Crystal record: Ge15C (Amm2)

The starting structure is that of Ge (Fd-3m), with 1/16 of the Ge replaced by C in one ordered arrangement.

How was it computed?
Structure relaxed by PBE in the program VASP. Relaxed separately: the machine-learned potential SevenNet-0.

Computing times, on virtual CPUs of a shared server
Method | k-points | One run
PBE (VASP) | 7×3×3 | not given
SCAN (GPAW) | 7×3×3 | 5.5 min on 6 CPUs
SevenNet-0 | n/a | under 1 s on 1 CPU
One run is the wall time to compute the 16-atom cell from scratch, at fixed geometry with those k-points, plus any analysis of its bands, orbitals and charges, which differs between methods.

The density of states is a broadened average over interpolated bands, and can be 20% or more from the value at the Fermi level itself. The formation energy's elemental references include diamond-cubic C.

Where are the atoms?
The crystal is orthorhombic (Amm2). Its primitive cell in POSCAR format:
Ge15C
1.0
3.9861 0 0
0 7.9245 5.6144
0 -7.9245 5.6144
C Ge
1 15
Direct
0.5 0.873 0.873
0 0.9671 0.9671
0.5 0.6635 0.8779
0 0.521 0.758
0 0.2626 0.7493
0.5 0.125 0.627
0.5 0.8779 0.6635
0 0.758 0.521
0 0.5001 0.5001
0.5 0.3725 0.3725
0.5 0.1156 0.3654
0 0.9897 0.2323
0 0.7493 0.2626
0.5 0.627 0.125
0.5 0.3654 0.1156
0 0.2323 0.9897

What does the calculation predict?
Property | Method and value
Formation energy (eV/atom) | PBE gives 0.147, SevenNet-0 gives 0.145
Volume per atom (Å³) | PBE gives 22.17, SevenNet-0 gives 21.77
Bulk modulus (GPa) | SevenNet-0 gives 51
Density of states within 0.4 eV of E_F (states/eV per atom) | PBE gives 0.08

It has no band gap in PBE, and the states at the Fermi level are mainly Ge p.

What is known of its stability?
At 0 K, SevenNet-0 finds no imaginary vibration in a supercell of 64 atoms. In PBE it is unstable against its elements.